Monoclinic CaScCuSe3 from first principles

The starting structure is a calculated one from the Alexandria database (agm005025111).

We optimised the atoms and lattice with plane-wave HSE06 in our DFT code, keeping the symmetry. For comparison we relaxed it with r2SCAN (our DFT code), the machine-learned potential MACE-MPA-0 and r2SCAN+D3(BJ) (our DFT code).

Computing times, on virtual CPUs of a shared AMD EPYC server
Method | k-points | One run
HSE06 (our DFT code) | 3×6×3 | 61 s on 4 CPUs
HSE06 (VASP) | 2×4×2 | not given
r2SCAN (our DFT code) | 3×6×3 | 91 s on 1 CPU
r2SCAN+D3(BJ) (our DFT code) | 3×6×3 | 44 s on 1 CPU
HISS (our DFT code) | 2×4×2 | 86 s on 2 CPUs
MACE-MPA-0 | n/a | under 1 s on 1 CPU
One run is the wall time to compute the 12-atom cell from scratch, at fixed geometry with those k-points, plus any analysis of its bands, orbitals and charges, which differs between methods. Semilocal runs correct the energies, forces and stresses of HSE06 (VASP) and HISS (our DFT code) for a coarse k-mesh, and a single run's time leaves them out.

data_CaScCuSe3
_symmetry_space_group_name_H-M 'P21/m'
_symmetry_Int_Tables_number 11
_cell_length_a 7.97
_cell_length_b 3.902
_cell_length_c 8.821
_cell_angle_alpha 90
_cell_angle_beta 104.08
_cell_angle_gamma 90
loop_
_atom_site_label
_atom_site_fract_x
_atom_site_fract_y
_atom_site_fract_z
Ca1 0.1952 0.75 0.2491
Sc1 0.3244 0.25 0.8337
Cu1 0.0825 0.75 0.5852
Se1 0.9014 0.25 0.1344
Se2 0.4346 0.25 0.1548
Se3 0.2454 0.25 0.5205

Property | HSE06 | r2SCAN | MACE-MPA-0 | r2SCAN+D3(BJ)
Band gap (eV) | 1.29 | 0.58 | n/a | 0.55
Formation energy (eV/atom) | −1.636 | −1.648 | −1.433 | −1.665
Volume per atom (Å³) | 22.18 | 22.09 | 22.42 | 21.57
Bulk modulus (GPa) | n/a | n/a | 50 | n/a
Harmonic-mean electron mass (m_e) | n/a | n/a | n/a | 0.503
Harmonic-mean hole mass (m_e) | n/a | 0.69 | n/a | 0.68

In HSE06 the gap is nearly direct; the valence edge is mainly Se p and Cu d; the conduction edge is mainly Sc d. The hybrid HISS in our DFT code disagrees on the band gap, giving 1.64 eV.

At 0 K, PBEsol in our DFT code finds no imaginary vibration at the zone centre.